Y2Re4SnGeC2 (Amm2)

This crystal was modelled from YRe2SiC (Cmcm) by replacing 50% of the Si by Ge in an ordered pattern, then replacing Si by Sn.

We optimised the atoms and lattice with plane-wave PBEsol in GPAW, keeping the symmetry. For comparison we relaxed it with the machine-learned potential PET-OMat-S.

Computing times, on virtual CPUs of a shared server
Method | k-points | One run
PBEsol (GPAW) | 9×9×4 | 2.7 min on 8 CPUs
SCAN (VASP) | 9×9×4 | not given
PET-OMat-S | n/a | under 1 s on 1 CPU
One run is the wall time to compute the 10-atom cell from scratch, at fixed geometry with those k-points, plus any analysis of its bands, orbitals and charges, which differs between methods.

A machine-learned potential finds that this structure, once disturbed, distorts and gains at least 22 meV per atom. The density of states is a broadened average over interpolated bands, and can be 20% or more from the value at the Fermi level itself. The formation energy's elemental references include diamond-cubic C.

The crystal is orthorhombic (Amm2). Its primitive cell in POSCAR format:
Y2Re4SnGeC2
1.0
0 2.0035 -5.4367
0 2.0035 5.4367
7.6379 0 0
C Ge Sn Y Re
2 1 1 2 4
Direct
0.9993 0.0007 0.0058
0.9993 0.0007 0.4942
0.2624 0.7376 0.25
0.7382 0.2618 0.75
0.5411 0.4589 0.25
0.4592 0.5408 0.75
0.8287 0.1713 0.0729
0.1716 0.8284 0.9553
0.1716 0.8284 0.5447
0.8287 0.1713 0.4271

Formation energy (eV/atom): PBEsol gives −0.148, PET-OMat-S gives −0.154
Volume per atom (Å³): PBEsol gives 16.64, PET-OMat-S gives 17.23
Bulk modulus (GPa): PET-OMat-S gives 176
Density of states at E_F (states/eV per atom): PBEsol gives 0.65

It has no band gap in PBEsol, and the states at the Fermi level are mainly Re d.

At 0 K, PET-OMat-S finds it unstable, with imaginary vibration in a supercell of 80 atoms (down to 69i cm⁻¹).